Computed properties of HfTiW2Si4 (Pm)

This crystal was derived from HfTiMo2Si4 (Pm; itself made from TiSi by substitution) by replacing Mo by W.

The geometry is from PBEsol (Quantum ESPRESSO, 50 Ry cutoff) under symmetry constraints. Values from the machine-learned potential PET-OMat-S follow a separate relaxation.

Computing times, on virtual CPUs of a shared server
Method | k-points | One run
PBEsol (Quantum ESPRESSO) | 7×9×6 | 3.4 min on 8 CPUs
r2SCAN (VASP) | 7×9×6 | not given
PET-OMat-S | n/a | under 1 s on 1 CPU
One run is the wall time to compute the 8-atom cell from scratch, at fixed geometry with those k-points, plus any analysis of its bands, orbitals and charges, which differs between methods.

The density of states is a broadened average over interpolated bands, and can be 20% or more from the value at the Fermi level itself.

The crystal is monoclinic (Pm). Its primitive cell in fractional coordinates:
a, b, c = 4.867, 4.01, 6.09 Å; α, β, γ = 90°, 90.86°, 90°
Si 0.8498 0.5 0.52
Si 0.1547 0 0.4404
Si 0.35 0 0.9763
Si 0.6427 0.5 0.0639
Ti 0.3583 0.5 0.6788
W 0.6454 0 0.3209
W 0.1436 0.5 0.18
Hf 0.8555 0 0.8197

At 0 K, PET-OMat-S finds no imaginary vibration in a supercell of 64 atoms.

Property | Method and value
Formation energy (eV/atom) | PBEsol gives −0.458, PET-OMat-S gives −0.386
Volume per atom (Å³) | PBEsol gives 14.86, PET-OMat-S gives 15.14
Bulk modulus (GPa) | PET-OMat-S gives 179
Density of states at E_F (states/eV per atom) | PBEsol gives 0.34

It has no band gap in PBEsol, and the states at the Fermi level are mainly W d and Ti d.